Relaxed structures: PtNiGeSi

In PtNiGeSi, every Ni atom was replaced by Ti or V. Each began in the structure of PtNiGeSi, and the atoms and the lattice relaxed within its symmetry.

PtNiGeSi (P4mm), relaxed in r2SCAN (our DFT code):
{"group": "P4mm", "cell": {"a": 3.389, "c": 4.841}, "sites": [["Ge", "1a", 0, 0, 0.1525], ["Ni", "1a", 0, 0, 0.6694], ["Pt", "1b", 0.5, 0.5, 0.3456], ["Si", "1b", 0.5, 0.5, 0.8325]]}

PtNiGeSi (P4mm), relaxed in LDA (VASP):
{"group": "P4mm", "cell": {"a": 3.346, "c": 4.838}, "sites": [["Ge", "1a", 0, 0, 0.1518], ["Ni", "1a", 0, 0, 0.669], ["Pt", "1b", 0.5, 0.5, 0.3475], ["Si", "1b", 0.5, 0.5, 0.8318]]}

PtNiGeSi (P4mm), relaxed in r2SCAN+rVV10 (our DFT code):
{"group": "P4mm", "cell": {"a": 3.374, "c": 4.835}, "sites": [["Ge", "1a", 0, 0, 0.1518], ["Ni", "1a", 0, 0, 0.6688], ["Pt", "1b", 0.5, 0.5, 0.3463], ["Si", "1b", 0.5, 0.5, 0.8331]]}

PtNiGeSi (P4mm), relaxed in TM (VASP):
{"group": "P4mm", "cell": {"a": 3.327, "c": 4.886}, "sites": [["Ge", "1a", 0, 0, 0.1479], ["Ni", "1a", 0, 0, 0.666], ["Pt", "1b", 0.5, 0.5, 0.3506], ["Si", "1b", 0.5, 0.5, 0.8355]]}

PtTiGeSi (P4mm), relaxed in PBEsol (our DFT code):
{"group": "P4mm", "cell": {"a": 3.386, "c": 5.24}, "sites": [["Ge", "1a", 0, 0, 0.1354], ["Pt", "1b", 0.5, 0.5, 0.3572], ["Si", "1b", 0.5, 0.5, 0.8601], ["Ti", "1a", 0, 0, 0.6474]]}

PtTiGeSi (P4mm), relaxed in LDA (VASP):
{"group": "P4mm", "cell": {"a": 3.373, "c": 5.209}, "sites": [["Ge", "1a", 0, 0, 0.1362], ["Pt", "1b", 0.5, 0.5, 0.3576], ["Si", "1b", 0.5, 0.5, 0.8583], ["Ti", "1a", 0, 0, 0.6479]]}

PtTiGeSi (P4mm), relaxed in r2SCAN+rVV10 (our DFT code):
{"group": "P4mm", "cell": {"a": 3.413, "c": 5.208}, "sites": [["Ge", "1a", 0, 0, 0.1365], ["Pt", "1b", 0.5, 0.5, 0.3554], ["Si", "1b", 0.5, 0.5, 0.8606], ["Ti", "1a", 0, 0, 0.6476]]}

PtTiGeSi (P4mm), relaxed in TM (VASP):
{"group": "P4mm", "cell": {"a": 3.366, "c": 5.272}, "sites": [["Ge", "1a", 0, 0, 0.1336], ["Pt", "1b", 0.5, 0.5, 0.3561], ["Si", "1b", 0.5, 0.5, 0.8632], ["Ti", "1a", 0, 0, 0.6471]]}

PtVGeSi (P4mm), unstable to distortion according to a learned potential, relaxed in PBEsol (our DFT code):
{"group": "P4mm", "cell": {"a": 3.293, "c": 5.255}, "sites": [["Ge", "1a", 0, 0, 0.1406], ["Pt", "1b", 0.5, 0.5, 0.3505], ["Si", "1b", 0.5, 0.5, 0.8427], ["V", "1a", 0, 0, 0.6663]]}

PtVGeSi (P4mm), unstable to distortion according to a learned potential, relaxed in LDA (VASP):
{"group": "P4mm", "cell": {"a": 3.281, "c": 5.235}, "sites": [["Ge", "1a", 0, 0, 0.1414], ["Pt", "1b", 0.5, 0.5, 0.3509], ["Si", "1b", 0.5, 0.5, 0.8407], ["V", "1a", 0, 0, 0.667]]}

PtVGeSi (P4mm), unstable to distortion according to a learned potential, relaxed in r2SCAN+rVV10 (our DFT code):
{"group": "P4mm", "cell": {"a": 3.317, "c": 5.218}, "sites": [["Ge", "1a", 0, 0, 0.143], ["Pt", "1b", 0.5, 0.5, 0.3475], ["Si", "1b", 0.5, 0.5, 0.8425], ["V", "1a", 0, 0, 0.6669]]}

PtVGeSi (P4mm), unstable to distortion according to a learned potential, relaxed in TM (VASP):
{"group": "P4mm", "cell": {"a": 3.278, "c": 5.272}, "sites": [["Ge", "1a", 0, 0, 0.1375], ["Pt", "1b", 0.5, 0.5, 0.3512], ["Si", "1b", 0.5, 0.5, 0.8471], ["V", "1a", 0, 0, 0.6642]]}

PtVGeSi (P4mm), held on the lattice of PtNiGeSi, relaxed in r2SCAN (our DFT code):
{"group": "P4mm", "cell": {"a": 3.389, "c": 4.841}, "sites": [["Ge", "1a", 0, 0, 0.1461], ["Pt", "1b", 0.5, 0.5, 0.3493], ["Si", "1b", 0.5, 0.5, 0.8488], ["V", "1a", 0, 0, 0.6558]]}

PtVGeSi (P4mm), held on the lattice of PtNiGeSi, relaxed in PBEsol (our DFT code):
{"group": "P4mm", "cell": {"a": 3.357, "c": 4.861}, "sites": [["Ge", "1a", 0, 0, 0.1437], ["Pt", "1b", 0.5, 0.5, 0.3516], ["Si", "1b", 0.5, 0.5, 0.8502], ["V", "1a", 0, 0, 0.6545]]}

PtVGeSi (P4mm), held on the lattice of PtNiGeSi, relaxed in LDA (VASP):
{"group": "P4mm", "cell": {"a": 3.346, "c": 4.838}, "sites": [["Ge", "1a", 0, 0, 0.1445], ["Pt", "1b", 0.5, 0.5, 0.3516], ["Si", "1b", 0.5, 0.5, 0.849], ["V", "1a", 0, 0, 0.6549]]}

PtVGeSi (P4mm), held on the lattice of PtNiGeSi, relaxed in r2SCAN+rVV10 (our DFT code):
{"group": "P4mm", "cell": {"a": 3.374, "c": 4.836}, "sites": [["Ge", "1a", 0, 0, 0.1453], ["Pt", "1b", 0.5, 0.5, 0.3499], ["Si", "1b", 0.5, 0.5, 0.8495], ["V", "1a", 0, 0, 0.6552]]}

PtVGeSi (P4mm), held on the lattice of PtNiGeSi, relaxed in TM (VASP):
{"group": "P4mm", "cell": {"a": 3.325, "c": 4.892}, "sites": [["Ge", "1a", 0, 0, 0.1417], ["Pt", "1b", 0.5, 0.5, 0.3521], ["Si", "1b", 0.5, 0.5, 0.8522], ["V", "1a", 0, 0, 0.654]]}
